Relaxed structures: CuS

Biaxial strain was applied to CuS in the (001) plane. Positive strain is tensile. The atoms and the rest of the lattice relaxed, so that the only stress is the imposed one.

CuS (P42/mmc), +1% biaxial strain in the (001) plane, relaxed in PBEsol (Quantum ESPRESSO) (doubtful):
{"group": "Cccm", "cell": {"a": 4.885, "b": 4.9, "c": 5.883}, "sites": [["Cu", "4f", 0.25, 0.25, 0.5], ["S", "4b", 0, 0.5, 0.25]]}

CuS (P42/mmc), +2% biaxial strain in the (001) plane, relaxed in PBEsol (Quantum ESPRESSO) (doubtful):
{"group": "Cccm", "cell": {"a": 4.933, "b": 4.949, "c": 5.843}, "sites": [["Cu", "4e", 0.25, 0.25, 0], ["S", "4b", 0, 0.5, 0.25]]}

CuS (P42/mmc), +3% biaxial strain in the (001) plane, relaxed in PBEsol (Quantum ESPRESSO) (doubtful):
{"group": "Cccm", "cell": {"a": 4.982, "b": 4.998, "c": 5.794}, "sites": [["Cu", "4e", 0.25, 0.25, 0], ["S", "4b", 0, 0.5, 0.25]]}

CuS (P42/mmc), +3% biaxial strain in the (001) plane, other dimensions held, relaxed in PBEsol (Quantum ESPRESSO) (doubtful):
{"group": "Cccm", "cell": {"a": 4.982, "b": 4.998, "c": 5.929}, "sites": [["Cu", "4e", 0.25, 0.25, 0], ["S", "4b", 0, 0.5, 0.25]]}
